Relaxed structures: Ga2SeTe2

In Ga2SeTe2, one Ga atom in 12 (next to 1 Se and 3 Te) was replaced by Cd, Hg or Pb. All runs used one cell of 30 atoms, in which the atoms and the lattice relaxed.

Ga2SeTe2 (Cm), relaxed in r2SCAN:
{"group": "Cm", "cell": {"a": 13.647, "b": 4.057, "c": 5.93, "beta": 114.64}, "sites": [["Ga", "2a", 0.1616, 0.5, 0.6558], ["Ga", "2a", 0.3328, 0, 0.351], ["Se", "2a", 0.1644, 0, 0.4063], ["Te", "2a", 0.3414, 0.5, 0.0721], ["Te", "2a", 0.4998, 0, 0.7648]]}

Ga2SeTe2 (Cm), relaxed in PBEsol:
{"group": "Cm", "cell": {"a": 13.424, "b": 4.016, "c": 5.808, "beta": 114.73}, "sites": [["Ga", "2a", 0.1616, 0.5, 0.6553], ["Ga", "2a", 0.3324, 0, 0.3515], ["Se", "2a", 0.1582, 0, 0.3923], ["Te", "2a", 0.0002, 0.5, 0.7801], ["Te", "2a", 0.3477, 0.5, 0.0709]]}

Ga2SeTe2 (Cm), relaxed in r2SCAN+rVV10:
{"group": "Cm", "cell": {"a": 13.528, "b": 4.029, "c": 5.855, "beta": 114.9}, "sites": [["Ga", "2a", 0.1612, 0.5, 0.6544], ["Ga", "2a", 0.3326, 0, 0.3519], ["Se", "2a", 0.1615, 0, 0.3988], ["Te", "2a", 0.0008, 0.5, 0.7728], ["Te", "2a", 0.3439, 0.5, 0.072]]}

Ga2SeTe2 (Cm), relaxed in HSE06:
{"group": "Cm", "cell": {"a": 13.655, "b": 4.057, "c": 5.941, "beta": 114.42}, "sites": [["Ga", "2a", 0.1617, 0.5, 0.6568], ["Ga", "2a", 0.3331, 0, 0.3503], ["Se", "2a", 0.1653, 0, 0.409], ["Te", "2a", 0.3408, 0.5, 0.0711], ["Te", "2a", 0.499, 0, 0.7628]]}

Cd substituting for Ga (next to 1 Se and 3 Te) in Ga2SeTe2 (Cm), 1 in 12, relaxed in r2SCAN:
30
Lattice="-6.9783 -6.0102 -0.0133 6.9783 -6.0102 0.0133 -5.3431 0 10.7421" pbc="T T T"
Te -0.661 -9.974 1.241
Te -0.661 -2.047 1.241
Te -0.638 -6.01 1.293
Ga 3.777 -8.013 1.681
Ga -3.188 -6.01 1.663
Ga 3.777 -4.007 1.681
Te -3.885 -8.005 3.244
Te -3.885 -4.015 3.244
Te 3.118 -6.01 3.281
Ga 0.437 -10.061 3.555
Ga 0.47 -6.01 3.613
Ga 0.437 -1.96 3.555
Se -7.247 -6.01 4.826
Se -0.144 -8.038 4.948
Se -0.144 -3.983 4.948
Te -3.039 -6.01 6.624
Te -3.33 -9.976 6.678
Te -3.33 -2.044 6.678
Cd -5.75 -6.01 7
Ga 1.09 -8.04 7.094
Ga 1.09 -3.981 7.094
Te -6.555 -8.078 8.724
Te 0.554 -6.01 8.682
Te -6.555 -3.942 8.724
Ga -2.181 -9.983 8.983
Ga -2.092 -6.01 8.973
Ga -2.181 -2.038 8.983
Se -2.86 -7.98 10.339
Se -9.808 -6.01 10.311
Se -2.86 -4.041 10.339

Cd substituting for Ga (next to 1 Se and 3 Te) in Ga2SeTe2 (Cm), 1 in 12, relaxed in PBEsol:
30
Lattice="-6.8445 -5.9405 -0.0318 6.8445 -5.9405 0.0318 -5.2117 0 10.5217" pbc="T T T"
Te -0.593 -9.856 1.149
Te -0.593 -2.025 1.149
Te -0.581 -5.941 1.178
Ga -3.118 -5.941 1.614
Ga 3.719 -7.922 1.658
Ga 3.719 -3.959 1.658
Te -3.746 -7.908 3.251
Te 3.115 -5.941 3.301
Te -3.746 -3.973 3.251
Ga 0.445 -9.946 3.495
Ga 0.469 -5.941 3.531
Ga 0.445 -1.935 3.495
Se -7.183 -5.941 4.74
Se -0.219 -7.944 4.857
Se -0.219 -3.937 4.857
Te -2.94 -5.941 6.418
Te -3.209 -9.86 6.464
Te -3.209 -2.021 6.464
Cd -5.631 -5.941 6.841
Ga 1.087 -7.946 6.948
Ga 1.087 -3.935 6.948
Te -6.361 -7.977 8.605
Te 0.605 -5.941 8.582
Te -6.361 -3.904 8.605
Ga -2.122 -9.872 8.801
Ga -2.039 -5.941 8.792
Ga -2.122 -2.009 8.801
Se -2.859 -7.89 10.146
Se -9.686 -5.941 10.098
Se -2.859 -3.991 10.146

Cd substituting for Ga (next to 1 Se and 3 Te) in Ga2SeTe2 (Cm), 1 in 12, relaxed in HSE06:
30
Lattice="-7.0034 -6.0051 -0.0041 7.0034 -6.0051 0.0041 -5.3765 0 10.7494" pbc="T T T"
Te -0.677 -9.963 1.241
Te -0.677 -2.047 1.241
Te -0.654 -6.005 1.294
Ga 3.791 -8.006 1.682
Ga -3.2 -6.005 1.672
Ga 3.791 -4.005 1.682
Te -3.911 -7.999 3.247
Te -3.911 -4.011 3.247
Te 3.119 -6.005 3.277
Ga 0.435 -10.052 3.547
Ga 0.435 -1.958 3.547
Ga 0.47 -6.005 3.606
Se -7.265 -6.005 4.833
Se -0.138 -8.03 4.946
Se -0.138 -3.981 4.946
Te -3.075 -6.005 6.629
Te -3.36 -9.959 6.684
Te -3.36 -2.051 6.684
Cd -5.786 -6.005 7.022
Ga 1.085 -8.034 7.097
Ga 1.085 -3.977 7.097
Te -6.593 -8.075 8.741
Te 0.541 -6.005 8.683
Te -6.593 -3.936 8.741
Ga -2.195 -9.973 8.983
Ga -2.106 -6.005 8.973
Ga -2.195 -2.037 8.983
Se -2.87 -7.972 10.339
Se -9.844 -6.005 10.318
Se -2.87 -4.038 10.339

Hg substituting for Ga (next to 1 Se and 3 Te) in Ga2SeTe2 (Cm), 1 in 12, relaxed in r2SCAN:
30
Lattice="-6.9838 -6.0083 -0.016 6.9838 -6.0083 0.016 -5.3431 0 10.73" pbc="T T T"
Te -0.674 -9.969 1.238
Te -0.674 -2.047 1.238
Te -0.644 -6.008 1.294
Ga 3.77 -8.012 1.682
Ga -3.196 -6.008 1.659
Ga 3.77 -4.005 1.682
Te -3.901 -8 3.24
Te -3.901 -4.017 3.24
Te 3.116 -6.008 3.281
Ga 0.425 -10.066 3.554
Ga 0.469 -6.008 3.613
Ga 0.425 -1.951 3.554
Se -7.267 -6.008 4.83
Se -0.143 -8.037 4.947
Se -0.143 -3.98 4.947
Te -2.992 -6.008 6.609
Te -3.33 -9.971 6.665
Te -3.33 -2.045 6.665
Hg -5.673 -6.008 6.984
Ga -5.887 -9.98 7.073
Ga -5.887 -2.037 7.073
Te -6.557 -8.072 8.718
Te 0.565 -6.008 8.674
Te -6.557 -3.944 8.718
Ga -2.177 -9.981 8.966
Ga -2.077 -6.008 8.978
Ga -2.177 -2.036 8.966
Se -2.863 -7.977 10.325
Se -9.813 -6.008 10.293
Se -2.863 -4.04 10.325

Hg substituting for Ga (next to 1 Se and 3 Te) in Ga2SeTe2 (Cm), 1 in 12, relaxed in PBEsol:
30
Lattice="-6.8478 -5.9404 -0.0339 6.8478 -5.9404 0.0339 -5.2111 0 10.5118" pbc="T T T"
Te -0.605 -9.856 1.143
Te -0.605 -2.025 1.143
Te -0.584 -5.94 1.181
Ga -3.123 -5.94 1.61
Ga 3.71 -7.923 1.658
Ga 3.71 -3.958 1.658
Te -3.759 -7.906 3.245
Te -3.759 -3.975 3.245
Te 3.115 -5.94 3.302
Ga 0.433 -9.951 3.491
Ga 0.469 -5.94 3.533
Ga 0.433 -1.93 3.491
Se -7.201 -5.94 4.74
Se -0.217 -7.946 4.858
Se -0.217 -3.935 4.858
Te -2.906 -5.94 6.407
Te -3.206 -9.857 6.454
Te -3.206 -2.024 6.454
Hg -5.579 -5.94 6.825
Ga 1.095 -3.927 6.946
Ga -5.752 -2.013 6.912
Te -6.359 -7.977 8.606
Te 0.616 -5.94 8.576
Te -6.359 -3.904 8.606
Ga -2.117 -9.871 8.789
Ga -2.026 -5.94 8.795
Ga -2.117 -2.01 8.789
Se -2.863 -7.889 10.134
Se -9.687 -5.94 10.083
Se -2.863 -3.992 10.134

Hg substituting for Ga (next to 1 Se and 3 Te) in Ga2SeTe2 (Cm), 1 in 12, relaxed in HSE06:
30
Lattice="-7.0065 -6.0042 -0.0062 7.0065 -6.0042 0.0062 -5.3756 0 10.7357" pbc="T T T"
Te -0.687 -9.962 1.238
Te -0.687 -2.047 1.238
Te -0.659 -6.004 1.293
Ga 3.784 -8.006 1.68
Ga -3.206 -6.004 1.667
Ga 3.784 -4.003 1.68
Te -3.923 -7.996 3.242
Te -3.923 -4.013 3.242
Te 3.117 -6.004 3.275
Ga 0.425 -10.059 3.548
Ga 0.425 -1.95 3.548
Ga 0.468 -6.004 3.604
Se -7.275 -6.004 4.842
Se -0.139 -8.029 4.943
Se -0.139 -3.979 4.943
Te -3.045 -6.004 6.611
Te -3.358 -9.96 6.668
Te -3.358 -2.049 6.668
Hg -5.722 -6.004 7.022
Ga -5.914 -9.975 7.083
Ga -5.914 -2.034 7.083
Te -6.592 -8.074 8.734
Te 0.548 -6.004 8.673
Te -6.592 -3.935 8.734
Ga -2.191 -9.973 8.964
Ga -2.096 -6.004 8.97
Ga -2.191 -2.036 8.964
Se -2.873 -7.971 10.322
Se -9.846 -6.004 10.298
Se -2.873 -4.038 10.322

Pb substituting for Ga (next to 1 Se and 3 Te) in Ga2SeTe2 (Cm), 1 in 12, relaxed in r2SCAN:
30
Lattice="-7.0869 -5.9941 -0.1083 7.0869 -5.9941 0.1083 -5.2806 0 10.706" pbc="T T T"
Te -0.721 -9.851 1.19
Te -0.721 -2.137 1.19
Te -0.653 -5.994 1.327
Ga -3.216 -5.994 1.633
Ga 3.834 -8.009 1.779
Ga 3.834 -3.979 1.779
Te -4.01 -7.951 3.213
Te -4.01 -4.037 3.213
Te 3.133 -5.994 3.344
Ga 0.395 -10.04 3.496
Ga 0.395 -1.948 3.496
Ga 0.479 -5.994 3.649
Se -7.633 -5.994 4.501
Se -0.055 -8.035 4.995
Se -0.055 -3.953 4.995
Pb -5.593 -5.994 6.64
Te -3.286 -9.885 6.682
Te -2.529 -5.994 6.719
Te -3.286 -2.103 6.682
Ga -5.863 -2.006 7.043
Ga 1.224 -3.988 7.152
Te -6.582 -8.027 8.644
Te -6.582 -3.961 8.644
Te 0.851 -5.994 8.829
Ga -2.114 -9.957 8.987
Ga -2.114 -2.031 8.987
Ga -1.802 -5.994 9.107
Se -9.801 -5.994 10.249
Se -2.715 -7.953 10.388
Se -2.715 -4.035 10.388

Pb substituting for Ga (next to 1 Se and 3 Te) in Ga2SeTe2 (Cm), 1 in 12, relaxed in PBEsol:
30
Lattice="-6.9574 -5.9154 -0.1401 6.9574 -5.9154 0.1401 -5.132 0 10.4377" pbc="T T T"
Te -0.649 -9.7 1.08
Te -0.649 -2.131 1.08
Te -0.584 -5.915 1.175
Ga -3.165 -9.835 1.639
Ga -3.132 -5.915 1.562
Ga -3.165 -1.996 1.639
Te -3.865 -7.827 3.218
Te -3.865 -4.003 3.218
Ga 0.415 -9.907 3.418
Te 3.142 -5.915 3.385
Ga 0.415 -1.924 3.418
Ga 0.488 -5.915 3.534
Se -7.558 -5.915 4.381
Se -0.137 -7.927 4.88
Se -0.137 -3.904 4.88
Te -3.176 -9.738 6.436
Pb -5.427 -5.915 6.39
Te -3.176 -2.093 6.436
Te -2.365 -5.915 6.512
Ga 1.212 -7.876 6.982
Ga 1.212 -3.954 6.982
Te -6.384 -7.89 8.448
Te -6.384 -3.941 8.448
Te 0.912 -5.915 8.728
Ga -2.046 -9.838 8.763
Ga -2.046 -1.992 8.763
Ga -1.737 -5.915 8.934
Se -9.678 -5.915 9.99
Se -2.694 -7.864 10.179
Se -2.694 -3.967 10.179

Pb substituting for Ga (next to 1 Se and 3 Te) in Ga2SeTe2 (Cm), 1 in 12, relaxed in r2SCAN+rVV10:
30
Lattice="-6.9955 -5.9469 -0.143 6.9955 -5.9469 0.143 -5.1577 0 10.5478" pbc="T T T"
Te -0.666 -9.777 1.134
Te -0.666 -2.117 1.134
Te -0.608 -5.947 1.248
Ga -3.155 -5.947 1.592
Ga -3.187 -2.005 1.648
Ga 3.809 -3.942 1.791
Te -3.912 -7.878 3.208
Te -3.912 -4.016 3.208
Te 3.117 -5.947 3.359
Ga 0.406 -9.968 3.455
Ga 0.406 -1.925 3.455
Ga 0.474 -5.947 3.586
Se -7.584 -5.947 4.406
Se -0.078 -7.976 4.93
Se -0.078 -3.918 4.93
Te -3.182 -9.814 6.547
Pb -5.48 -5.947 6.47
Te -3.182 -2.079 6.547
Te -2.444 -5.947 6.632
Ga 1.24 -7.933 7.05
Ga 1.24 -3.96 7.05
Te -6.429 -7.945 8.509
Te -6.429 -3.949 8.509
Te 0.898 -5.947 8.747
Ga -2.048 -9.887 8.867
Ga -2.048 -2.007 8.867
Ga -1.746 -5.947 9.022
Se -9.673 -5.947 10.096
Se -2.665 -7.904 10.279
Se -2.665 -3.99 10.279

Pb substituting for Ga (next to 1 Se and 3 Te) in Ga2SeTe2 (Cm), 1 in 12, relaxed in HSE06:
30
Lattice="-7.1091 -5.9894 -0.1006 7.1091 -5.9894 0.1006 -5.3089 0 10.7104" pbc="T T T"
Te -0.738 -9.836 1.193
Te -0.738 -2.143 1.193
Te -0.672 -5.989 1.331
Ga -3.233 -5.989 1.64
Ga 3.844 -8.001 1.778
Ga 3.844 -3.978 1.778
Te -4.041 -7.946 3.21
Te -4.041 -4.033 3.21
Te 3.134 -5.989 3.34
Ga 0.388 -10.034 3.491
Ga 0.388 -1.945 3.491
Ga 0.476 -5.989 3.646
Se -7.651 -5.989 4.515
Se -0.046 -8.028 4.996
Se -0.046 -3.951 4.996
Te -3.31 -9.864 6.685
Pb -5.611 -5.989 6.662
Te -2.544 -5.989 6.712
Te -3.31 -2.115 6.685
Ga -5.886 -9.972 7.056
Ga -5.886 -2.007 7.056
Te -6.615 -8.021 8.657
Te -6.615 -3.957 8.657
Te 0.846 -5.989 8.83
Ga -2.124 -9.946 8.983
Ga -2.124 -2.032 8.983
Ga -1.809 -5.989 9.1
Se -9.832 -5.989 10.248
Se -2.721 -7.944 10.383
Se -2.721 -4.035 10.383
